V5Bi4Sb5 (P4/n)

The starting structure is that of Hf5Sb9 (P4/n), with Hf replaced by V, and the Sb on one of its sites replaced by Bi.

Method
VASP relaxed the atoms and the lattice in PBE, with PBE PAW potentials (V_pv, Sb, Bi), a 520 eV cutoff, Gaussian smearing of 0.1 eV and 3×3×3 k-points along the computed cell's own vectors. The spins are collinear and spin–orbit coupling is left out, so no moment has an orbital part. An atom's moment is the part within a sphere round it, so the atoms' moments needn't add up to the cell's. In a test, a search of spin orders like the one below ended with antiparallel spins for three in four known antiferromagnets, and with parallel ones for seven in eight ferromagnets.

Computing times, on virtual CPUs of a shared Intel Xeon server
Method | k-points | Work | Runs | Total CPU time
PBE (VASP) | 3×3×3 | 1 cell of 28 atoms, relaxed | 6 | 6.1 h
A total includes any relaxation, mostly from another method's geometry, and further runs for band edges, spin states, other properties or references, whose cells and meshes can differ.

The PBE formation energy is against the pure elements, each relaxed by the same method, and has no fitted corrections. In a test on known compounds, such values lay typically 0.05 eV per atom from measured enthalpies, and over 0.18 in one case of ten.

Results
Net spin moment of the 28-atom cell: PBE gives 0.00 μB
Formation energy: PBE gives 0.146 eV/atom
Volume: PBE gives 21.81 Å³ per atom

In PBE the state given has no atom with a moment of 0.1 μB or more, and no gap or one of under 0.1 eV. Its spins started with sizes of 2.5 μB on V. The crystal was first relaxed from a start with parallel spins, and two other patterns of signs were then tried at that geometry. The first state is the one given. The nearest other had no atom with a moment of 0.1 μB or more, with a net moment of 0.00 μB for this cell, and lay within 1 meV per atom of V of it, above or below. So small a difference leaves the true order open. The relaxation kept the symmetry of the atoms and their starting spins. Any distortions of under 0.02 Å were then averaged out.

As the formation energy is positive, the crystal is unstable against its elements in this method.

Structure
The crystal is tetragonal (P4/n). Its 28-atom cell in extended XYZ format, in Å:
28
Lattice="8.5948 0 0 0 8.5948 0 0 0 8.2679" pbc="T T T"
V 0 4.297 1.971
V 4.297 0 6.297
V 6.733 0.956 2.085
V 6.159 3.342 6.183
V 3.342 2.435 2.085
V 1.862 7.639 2.085
V 2.435 5.253 6.183
V 0.956 1.862 6.183
V 5.253 6.159 2.085
V 7.639 6.733 6.183
Sb 2.036 3.651 0.007
Sb 3.651 6.559 8.261
Sb 6.559 4.944 0.007
Sb 4.297 0 3.192
Sb 6.333 7.948 8.261
Sb 4.944 2.036 8.261
Sb 2.262 0.646 8.261
Sb 0 4.297 5.076
Sb 0.646 6.333 0.007
Sb 7.948 2.262 0.007
Bi 0.811 1.69 3.123
Bi 6.905 0.811 5.145
Bi 3.486 2.607 5.145
Bi 5.987 3.486 3.123
Bi 5.109 5.987 5.145
Bi 2.607 5.109 3.123
Bi 1.69 7.783 5.145
Bi 7.783 6.905 3.123

Spin moments in μB, in the same order of atoms:
PBE: 0.00 0.00 0.00 0.00 0.00 0.00 0.00 0.00 0.00 0.00 0.00 0.00 0.00 0.00 0.00 0.00 0.00 0.00 0.00 0.00 0.00 0.00 0.00 0.00 0.00 0.00 0.00 0.00